Relaxed structures: SnTe3

Films of SnTe3 with (100) faces were cut to different thicknesses. Each has the bulk's composition, and bare surfaces. The in-plane lattice was held at the bulk's, and all atoms relaxed.

The (100) surface of SnTe3 (P4/nmm), 4.4 Å film, relaxed in r2SCAN:
8
Lattice="4.4249 0 0 0 13.2058 0 0 0 15.1916" pbc="T T F"
Te 1.106 5.225 6.349
Te 1.106 1.734 6.729
Sn 1.106 8.175 6.918
Te 1.106 11.449 6.89
Te 3.319 1.757 8.301
Sn 3.319 5.031 8.274
Te 3.319 11.472 8.463
Te 3.319 7.981 8.843

The (100) surface of SnTe3 (P4/nmm), 4.4 Å film, relaxed in PBEsol:
8
Lattice="4.3831 0 0 0 12.9315 0 0 0 15.1916" pbc="T T F"
Te 1.096 5.107 6.3
Te 1.096 1.72 6.738
Te 1.096 11.231 6.868
Sn 1.096 8.019 6.97
Sn 3.287 4.912 8.221
Te 3.287 1.701 8.324
Te 3.287 11.212 8.454
Te 3.287 7.825 8.891

The (100) surface of SnTe3 (P4/nmm), 6.6 Å film, relaxed in r2SCAN:
12
Lattice="4.4249 0 0 0 13.2058 0 0 0 17.3833" pbc="T T F"
Te 1.106 5.114 6.486
Te 1.106 2.175 6.621
Sn 1.106 8.179 6.59
Te 1.106 11.094 6.645
Te 3.319 1.93 8.692
Sn 3.319 5.018 8.692
Te 3.319 7.996 8.692
Te 3.319 11.348 8.692
Te 1.106 11.094 10.738
Te 1.106 2.175 10.762
Sn 1.106 8.179 10.793
Te 1.106 5.114 10.898

The (100) surface of SnTe3 (P4/nmm), 6.6 Å film, relaxed in PBEsol:
12
Lattice="4.3831 0 0 0 12.9315 0 0 0 17.3833" pbc="T T F"
Te 1.096 1.787 6.641
Te 1.096 5.073 6.564
Sn 1.096 8.014 6.614
Te 1.096 11.199 6.65
Te 3.287 1.718 8.692
Sn 3.287 4.832 8.692
Te 3.287 7.833 8.692
Te 3.287 11.235 8.692
Te 1.096 1.787 10.742
Te 1.096 11.199 10.733
Te 1.096 5.073 10.819
Sn 1.096 8.014 10.769

The (100) surface of SnTe3 (P4/nmm), 8.8 Å film, relaxed in r2SCAN:
16
Lattice="4.4249 0 0 0 13.2058 0 0 0 19.5747" pbc="T T F"
Te 1.106 5.091 6.242
Te 1.106 1.187 6.449
Te 1.106 11.707 6.602
Sn 1.106 7.988 6.807
Sn 3.319 4.823 8.207
Te 3.319 1.702 8.695
Te 3.319 7.816 8.782
Te 3.319 11.379 8.855
Te 1.106 1.827 10.719
Te 1.106 5.39 10.792
Te 1.106 11.504 10.88
Sn 1.106 8.383 11.367
Sn 3.319 5.218 12.768
Te 3.319 1.499 12.973
Te 3.319 12.019 13.126
Te 3.319 8.115 13.333

The (100) surface of SnTe3 (P4/nmm), 11.0 Å film, relaxed in r2SCAN:
20
Lattice="4.4249 0 0 0 13.2058 0 0 0 21.7663" pbc="T T F"
Te 1.106 5.191 6.432
Sn 1.106 8.117 6.586
Te 1.106 1.763 6.723
Te 1.106 11.491 6.73
Sn 3.319 4.98 8.5
Te 3.319 1.787 8.614
Te 3.319 7.988 8.6
Te 3.319 11.495 8.616
Te 1.106 1.848 10.883
Te 1.106 5.22 10.883
Sn 1.106 8.183 10.883
Te 1.106 11.363 10.883
Te 3.319 1.787 13.153
Te 3.319 7.988 13.167
Te 3.319 11.495 13.15
Sn 3.319 4.98 13.266
Te 1.106 1.763 15.043
Te 1.106 11.491 15.037
Sn 1.106 8.117 15.181
Te 1.106 5.191 15.334

The (100) surface of SnTe3 (P4/nmm), 11.0 Å film, relaxed in PBEsol:
20
Lattice="4.3831 0 0 0 12.9315 0 0 0 21.7663" pbc="T T F"
Te 1.096 5.043 6.5
Sn 1.096 7.987 6.622
Te 1.096 1.747 6.772
Te 1.096 11.241 6.776
Sn 3.287 4.864 8.558
Te 3.287 7.854 8.635
Te 3.287 1.725 8.675
Te 3.287 11.254 8.677
Te 1.096 1.754 10.883
Te 1.096 5.095 10.883
Sn 1.096 8.028 10.883
Te 1.096 11.185 10.883
Te 3.287 1.725 13.091
Te 3.287 7.854 13.131
Te 3.287 11.254 13.089
Sn 3.287 4.864 13.208
Te 1.096 1.747 14.994
Te 1.096 11.241 14.99
Sn 1.096 7.987 15.145
Te 1.096 5.043 15.266
